Relaxed structures from a DFT study of Al on Ge's site in GeSe2 (I-42d)

They can include metastable forms and reference structures, such as a clean host or a free molecule. Learned potentials proposed many of the starting structures, and made any amorphous part.

A periodic cell (1 Al, 15 Ge and 32 Se atoms, net moment 1 μB), relaxed in HSE06:
48
Lattice="-11.5864 0 0 0 -11.5864 0 -5.7932 -5.7932 9.6418" pbc="T T T"
Ge -5.806 -11.559 0.043
Ge -5.792 -5.797 0.02
Se -4.367 -10.133 1.25
Se -1.404 -7.294 1.172
Se -7.211 -7.242 1.237
Se -10.195 -4.33 1.172
Se -4.367 -4.34 1.214
Se -7.227 -1.46 1.211
Se -1.459 -1.349 1.209
Se -10.188 -10.323 1.311
Ge -11.664 -2.883 2.332
Ge -11.552 -8.708 2.399
Ge -5.801 -2.899 2.422
Ge -5.78 -8.674 2.455
Se -10.195 -13.038 3.547
Se -4.361 -13.068 3.644
Se -13.018 -10.116 3.611
Se -10.122 -7.261 3.59
Se -4.311 -7.257 3.645
Se -13.033 -4.326 3.605
Se -7.278 -4.304 3.615
Se -7.213 -10.095 3.678
Ge -8.749 -14.459 4.786
Ge -14.445 -8.687 4.846
Ge -8.695 -8.669 4.843
Ge -2.902 -2.919 4.824
Se -13.035 -13.081 6.031
Se -7.316 -13.002 5.975
Se -4.285 -10.184 6.003
Se -10.149 -10.11 6.031
Se -13.002 -7.222 6.008
Se -10.171 -4.35 5.963
Se -4.308 -4.368 6.043
Se -7.291 -7.217 6.056
Ge -14.458 -11.626 7.228
Ge -8.725 -11.571 7.22
Ge -14.478 -5.842 7.24
Ge -8.697 -5.706 7.223
Se -7.269 -15.874 8.389
Se -15.96 -13.034 8.41
Se -7.246 -10.163 8.417
Se -15.893 -7.269 8.404
Se -13.082 -15.957 8.486
Se -10.131 -13.009 8.456
Se -13.047 -10.184 8.453
Se -10.106 -7.152 8.478
Al -5.818 -5.806 9.469
Ge -5.806 -11.596 9.619

A periodic cell (16 Ge and 32 Se atoms), relaxed in DD-RSH-CAM:
48
Lattice="-11.5864 0 0 0 -11.5864 0 -5.7932 -5.7932 9.6418" pbc="T T T"
Se -10.171 -10.143 1.209
Se -4.378 -10.143 1.209
Se -7.212 -7.246 1.202
Se -1.419 -7.246 1.202
Se -10.171 -4.35 1.209
Se -4.378 -4.35 1.209
Se -7.212 -1.452 1.202
Se -1.419 -1.452 1.202
Ge -11.587 -8.689 2.413
Ge -5.793 -8.689 2.413
Ge -11.587 -2.896 2.413
Ge -5.793 -2.896 2.413
Se -10.135 -13.059 3.61
Se -4.342 -13.059 3.61
Se -13.031 -10.108 3.621
Se -7.238 -10.108 3.621
Se -10.135 -7.266 3.61
Se -4.342 -7.266 3.61
Se -13.031 -4.315 3.621
Se -7.238 -4.314 3.621
Ge -8.693 -8.688 4.819
Ge -2.9 -8.688 4.819
Ge -8.693 -2.895 4.819
Ge -2.9 -2.895 4.819
Se -13.068 -13.039 6.03
Se -7.274 -13.039 6.03
Se -10.108 -10.142 6.022
Se -4.315 -10.142 6.022
Se -13.068 -7.246 6.03
Se -7.274 -7.246 6.03
Se -10.108 -4.349 6.022
Se -4.315 -4.349 6.022
Ge -14.483 -11.586 7.234
Ge -8.69 -11.586 7.234
Ge -14.483 -5.792 7.234
Ge -8.69 -5.792 7.234
Se -13.032 -15.955 8.431
Se -7.238 -15.955 8.431
Se -15.928 -13.004 8.442
Se -10.135 -13.004 8.442
Se -13.032 -10.162 8.431
Se -7.238 -10.162 8.431
Se -15.928 -7.211 8.442
Se -10.135 -7.211 8.442
Ge -11.59 -11.585 9.64
Ge -5.796 -11.585 9.64
Ge -11.59 -5.792 9.64
Ge -5.796 -5.792 9.64

A periodic cell (1 Al, 15 Ge and 32 Se atoms, charge +1), relaxed in DD-RSH-CAM:
48
Lattice="-11.5864 0 0 0 -11.5864 0 -5.7932 -5.7932 9.6418" pbc="T T T"
Ge -5.793 -11.578 0.028
Ge -11.582 -5.787 0.021
Ge -5.798 -5.8 0.033
Se -1.449 -7.303 1.145
Se -4.376 -10.129 1.233
Se -7.225 -7.252 1.226
Se -4.371 -4.352 1.226
Se -10.132 -4.276 1.151
Se -7.217 -1.462 1.203
Se -0.909 -12.409 1.426
Se -10.708 -10.785 1.442
Ge -5.816 -8.706 2.441
Ge -5.772 -2.871 2.421
Ge -11.78 -8.761 2.486
Ge -11.405 -2.817 2.474
Se -10.079 -7.439 3.382
Se -13.083 -4.157 3.386
Se -4.325 -12.975 3.561
Se -7.238 -10.191 3.609
Se -4.423 -7.252 3.679
Se -7.149 -4.316 3.682
Se -9.997 -13.047 3.751
Se -13.174 -10.108 3.776
Ge -2.878 -14.384 4.766
Ge -8.708 -8.784 4.787
Ge -8.611 -14.534 4.912
Ge -2.99 -8.625 4.944
Se -12.961 -7.206 5.916
Se -7.36 -7.227 5.937
Se -10.197 -4.364 5.909
Se -4.222 -4.348 5.926
Se -13.023 -13.042 6.046
Se -7.257 -13.008 6.095
Se -4.345 -10.193 6.092
Se -10.15 -10.139 6.057
Ge -14.339 -5.753 7.13
Ge -8.809 -5.802 7.144
Ge -14.458 -11.608 7.264
Ge -8.714 -11.572 7.273
Se -7.369 -15.886 8.225
Se -15.786 -7.276 8.171
Se -13.04 -15.929 8.492
Se -15.919 -13.018 8.491
Se -10.137 -13.011 8.469
Se -13.024 -10.171 8.453
Se -7.245 -10.151 8.483
Se -10.118 -7.215 8.495
Al -5.784 -5.797 8.923

A periodic cell (1 Al, 15 Ge and 32 Se atoms, net moment 1 μB), relaxed in DD-RSH-CAM:
48
Lattice="-11.5864 0 0 0 -11.5864 0 -5.7932 -5.7932 9.6418" pbc="T T T"
Ge -5.8 -11.572 0
Al -11.53 -11.607 0.146
Se -1.407 -7.338 1.126
Se -4.351 -10.153 1.21
Se -10.098 -10.092 1.235
Se -7.19 -7.246 1.168
Se -10.222 -4.376 1.233
Se -4.38 -4.317 1.185
Se -1.456 -1.463 1.228
Se -7.225 -1.436 1.196
Ge -11.525 -8.698 2.419
Ge -5.745 -8.639 2.4
Ge -11.657 -2.898 2.411
Ge -5.815 -2.896 2.406
Se -10.152 -13.072 3.577
Se -4.378 -13.079 3.639
Se -13.018 -10.095 3.609
Se -4.284 -7.225 3.591
Se -7.256 -4.322 3.611
Se -7.166 -10.041 3.653
Se -10.156 -7.217 3.651
Se -13.043 -4.356 3.663
Ge -8.7 -14.466 4.799
Ge -14.455 -8.674 4.816
Ge -8.675 -8.632 4.816
Ge -2.941 -2.932 4.831
Se -13.086 -13.077 6.019
Se -7.271 -13.01 5.981
Se -10.089 -10.122 5.984
Se -4.301 -10.147 5.978
Se -13.062 -7.212 6.029
Se -10.116 -4.317 6.032
Se -7.258 -7.209 6.066
Se -4.357 -4.397 6.057
Ge -14.478 -11.581 7.206
Ge -8.68 -11.569 7.203
Ge -8.683 -5.733 7.246
Ge -14.513 -5.845 7.292
Se -13.044 -15.965 8.429
Se -7.099 -15.936 8.39
Se -15.914 -13.003 8.418
Se -10.132 -12.985 8.414
Se -13.03 -10.152 8.405
Se -7.241 -10.155 8.421
Se -15.976 -7.233 8.448
Se -10.092 -7.172 8.461
Ge -11.582 -11.563 9.616
Ge -5.806 -11.596 9.612

A periodic cell (1 Al, 15 Ge and 32 Se atoms, charge -1), relaxed in DD-RSH-CAM:
48
Lattice="-11.5864 0 0 0 -11.5864 0 -5.7932 -5.7932 9.6418" pbc="T T T"
Ge -0.003 -5.795 -0.001
Se -10.15 -10.115 1.19
Se -4.376 -10.146 1.222
Se -7.213 -7.25 1.195
Se -1.408 -7.239 1.216
Se -10.187 -4.354 1.219
Se -4.378 -4.345 1.204
Se -7.212 -1.45 1.202
Se -1.446 -1.476 1.172
Ge -11.539 -8.701 2.383
Ge -5.795 -8.69 2.418
Ge -11.639 -2.877 2.376
Ge -5.794 -2.892 2.414
Se -10.135 -13.068 3.564
Se -4.348 -13.076 3.636
Se -13.026 -10.097 3.588
Se -7.233 -10.094 3.648
Se -10.16 -7.25 3.649
Se -4.338 -7.268 3.607
Se -7.24 -4.314 3.616
Se -13.007 -4.325 3.653
Ge -14.459 -8.683 4.808
Ge -8.696 -8.662 4.83
Ge -14.482 -2.921 4.83
Ge -8.718 -2.896 4.801
Se -13.068 -13.042 6.03
Se -7.29 -13.031 5.997
Se -10.111 -10.137 6.02
Se -4.301 -10.145 5.995
Se -13.049 -7.22 5.989
Se -10.123 -4.369 5.98
Se -7.282 -7.244 6.063
Se -4.305 -4.35 6.058
Ge -14.487 -11.586 7.224
Ge -8.691 -11.585 7.221
Ge -14.495 -5.84 7.258
Ge -8.672 -5.737 7.255
Se -13.021 -15.971 8.413
Se -7.257 -15.933 8.446
Se -15.929 -13.006 8.431
Se -10.127 -13.005 8.446
Se -13.038 -10.167 8.436
Se -7.238 -10.169 8.421
Se -10.136 -7.191 8.422
Se -15.895 -7.231 8.463
Ge -11.588 -11.587 9.639
Ge -11.586 -5.79 9.636
Al -5.793 -5.791 9.638

A periodic cell (1 Al, 15 Ge and 32 Se atoms, net moment 1 μB), relaxed in DD-RSH-CAM:
48
Lattice="-11.5864 0 0 0 -11.5864 0 -5.7932 -5.7932 9.6418" pbc="T T T"
Ge -5.805 -11.561 0.037
Ge -5.79 -5.798 0.014
Se -1.395 -7.294 1.169
Se -7.201 -7.24 1.237
Se -10.206 -4.331 1.174
Se -4.378 -4.341 1.215
Se -7.218 -1.46 1.208
Se -1.447 -1.348 1.212
Se -10.202 -10.322 1.315
Se -4.38 -10.132 1.251
Ge -11.663 -2.884 2.34
Ge -11.558 -8.705 2.409
Ge -5.802 -2.898 2.426
Ge -5.78 -8.67 2.461
Se -4.36 -13.072 3.644
Se -10.196 -13.04 3.553
Se -13.018 -10.121 3.611
Se -10.119 -7.262 3.589
Se -4.31 -7.255 3.645
Se -13.034 -4.327 3.603
Se -7.276 -4.306 3.612
Se -7.213 -10.095 3.675
Ge -14.443 -8.687 4.838
Ge -8.692 -8.669 4.839
Ge -8.745 -2.873 4.781
Ge -2.901 -2.921 4.82
Se -13.046 -13.082 6.033
Se -7.326 -13.001 5.976
Se -4.274 -10.182 6.001
Se -10.141 -10.109 6.029
Se -13.016 -7.224 6.012
Se -4.302 -4.367 6.041
Se -10.158 -4.349 5.962
Se -7.301 -7.217 6.057
Ge -14.459 -11.625 7.232
Ge -8.725 -11.569 7.224
Ge -14.48 -5.838 7.245
Ge -8.697 -5.706 7.229
Se -7.266 -15.878 8.389
Se -15.96 -13.035 8.408
Se -7.247 -10.163 8.418
Se -15.893 -7.266 8.403
Se -13.084 -15.957 8.491
Se -10.129 -13.008 8.454
Se -13.047 -10.185 8.453
Se -10.107 -7.154 8.474
Al -5.819 -5.809 9.466
Ge -5.804 -11.595 9.612
